Relaxed structures: Ca2Pt3AuGe4

In Ca2Pt3AuGe4, one Ge atom in 12 (site 1 of 3) was replaced by As or In. All runs used one cell of 30 atoms, in which the atoms and the lattice relaxed.

Ca2Pt3AuGe4 (C222), relaxed in r2SCAN:
{"group": "C222", "cell": {"a": 6.173, "b": 6.18, "c": 10.061}, "sites": [["Au", "2b", 0, 0.5, 0], ["Ca", "4k", 0.25, 0.25, 0.2535], ["Ge", "2c", 0, 0.5, 0.5], ["Ge", "2d", 0, 0, 0.5], ["Ge", "4k", 0.25, 0.25, 0.8655], ["Pt", "2a", 0, 0, 0], ["Pt", "4k", 0.25, 0.25, 0.6219]]}

Ca2Pt3AuGe4 (C222), relaxed in PBEsol:
{"group": "C222", "cell": {"a": 6.128, "b": 6.132, "c": 10.064}, "sites": [["Au", "2b", 0, 0.5, 0], ["Ca", "4k", 0.25, 0.25, 0.2533], ["Ge", "2c", 0, 0.5, 0.5], ["Ge", "2d", 0, 0, 0.5], ["Ge", "4k", 0.25, 0.25, 0.8654], ["Pt", "2a", 0, 0, 0], ["Pt", "4k", 0.25, 0.25, 0.6233]]}

As substituting for Ge (site 1 of 3) in Ca2Pt3AuGe4 (C222), 1 in 12, relaxed in r2SCAN:
{"group": "C222", "cell": {"a": 6.203, "b": 18.653, "c": 9.989}, "sites": [["As", "2c", 0, 0.5, 0.5], ["Au", "2b", 0, 0.5, 0], ["Au", "4g", 0, 0.1617, 0], ["Ca", "4k", 0.25, 0.25, 0.2477], ["Ca", "8l", 0.2499, 0.4167, 0.7431], ["Ge", "2d", 0, 0, 0.5], ["Ge", "4h", 0, 0.1701, 0.5], ["Ge", "4h", 0, 0.3294, 0.5], ["Ge", "4k", 0.25, 0.25, 0.8762], ["Ge", "8l", 0.2496, 0.0806, 0.138], ["Pt", "2a", 0, 0, 0], ["Pt", "4g", 0, 0.3374, 0], ["Pt", "4k", 0.25, 0.25, 0.6308], ["Pt", "8l", 0.248, 0.0864, 0.3828]]}

As substituting for Ge (site 1 of 3) in Ca2Pt3AuGe4 (C222), 1 in 12, relaxed in PBEsol:
{"group": "C222", "cell": {"a": 6.149, "b": 18.507, "c": 10.005}, "sites": [["As", "2c", 0, 0.5, 0.5], ["Au", "2b", 0, 0.5, 0], ["Au", "4g", 0, 0.1625, 0], ["Ca", "4k", 0.25, 0.25, 0.2482], ["Ca", "8l", 0.2499, 0.0834, 0.7438], ["Ge", "2d", 0, 0, 0.5], ["Ge", "4h", 0, 0.1697, 0.5], ["Ge", "4h", 0, 0.33, 0.5], ["Ge", "4k", 0.25, 0.25, 0.875], ["Ge", "8l", 0.2492, 0.0809, 0.1378], ["Pt", "2a", 0, 0, 0], ["Pt", "4g", 0, 0.3375, 0], ["Pt", "4k", 0.25, 0.25, 0.6314], ["Pt", "8l", 0.2483, 0.0859, 0.3805]]}

In substituting for Ge (site 1 of 3) in Ca2Pt3AuGe4 (C222), 1 in 12, relaxed in r2SCAN:
{"group": "C222", "cell": {"a": 6.172, "b": 18.58, "c": 10.171}, "sites": [["Au", "2b", 0, 0.5, 0], ["Au", "4g", 0, 0.1689, 0], ["Ca", "4k", 0.25, 0.25, 0.2538], ["Ca", "8l", 0.2482, 0.0846, 0.7527], ["Ge", "2d", 0, 0, 0.5], ["Ge", "4h", 0, 0.1687, 0.5], ["Ge", "4h", 0, 0.3357, 0.5], ["Ge", "4k", 0.25, 0.25, 0.8619], ["Ge", "8l", 0.2488, 0.4155, 0.1305], ["In", "2c", 0, 0.5, 0.5], ["Pt", "2a", 0, 0, 0], ["Pt", "4g", 0, 0.3312, 0], ["Pt", "4k", 0.25, 0.25, 0.6207], ["Pt", "8l", 0.2345, 0.0873, 0.3692]]}

In substituting for Ge (site 1 of 3) in Ca2Pt3AuGe4 (C222), 1 in 12, relaxed in PBEsol:
{"group": "C222", "cell": {"a": 6.126, "b": 18.443, "c": 10.166}, "sites": [["Au", "2b", 0, 0.5, 0], ["Au", "4g", 0, 0.1686, 0], ["Ca", "4k", 0.25, 0.25, 0.2532], ["Ca", "8l", 0.2489, 0.0844, 0.7525], ["Ge", "2d", 0, 0, 0.5], ["Ge", "4h", 0, 0.1688, 0.5], ["Ge", "4h", 0, 0.3356, 0.5], ["Ge", "4k", 0.25, 0.25, 0.8621], ["Ge", "8l", 0.2487, 0.4156, 0.1308], ["In", "2c", 0, 0.5, 0.5], ["Pt", "2a", 0, 0, 0], ["Pt", "4g", 0, 0.3311, 0], ["Pt", "4k", 0.25, 0.25, 0.6222], ["Pt", "8l", 0.2343, 0.0873, 0.3686]]}
